PdCuHg2Ga2 (C2)

PdCuHg2Ga2 was built from PdCuHg2Ge2 (C2; itself made from Al2Cu by substitution) by replacing Ge by Ga.

Method
We optimised the atoms and lattice with plane-wave LDA in VASP, keeping the symmetry. For comparison we relaxed it with the machine-learned potential PET-OMat-S.

Computing times, on virtual CPUs of a shared server
Method | k-points | One run
LDA (VASP) | 8×8×8 | 4 min on 1 CPU
PET-OMat-S | n/a | under 1 s on 1 CPU
One run is the wall time to compute the 6-atom cell from scratch, at fixed geometry with those k-points, plus any analysis of its bands, orbitals and charges, which differs between methods.

The density of states is a broadened average over interpolated bands, and can be 20% or more from the value at the Fermi level itself.

Properties
Property | Method and value
Formation energy (eV/atom) | LDA gives −0.136, PET-OMat-S gives −0.078
Volume per atom (Å³) | LDA gives 16.75, PET-OMat-S gives 18.40
Bulk modulus (GPa) | PET-OMat-S gives 71
Density of states at E_F (states/eV per atom) | LDA gives 0.33

It has no band gap in LDA.

Stability
At 0 K, PET-OMat-S finds no imaginary vibration in a supercell of 48 atoms.

Structure
The crystal is monoclinic (C2). Its primitive cell in POSCAR format:
PdCuHg2Ga2
1.0
1.3775 -4.8158 0.0889
5.0057 -0.1782 0.0889
-2.4452 1.913 4.145
Cu Ga Pd Hg
1 2 1 2
Direct
0.9763 0.0237 0
0.8485 0.5302 0.4417
0.4698 0.1515 0.5583
0.9772 0.0228 0.5
0.5111 0.7827 0.9008
0.2173 0.4889 0.0992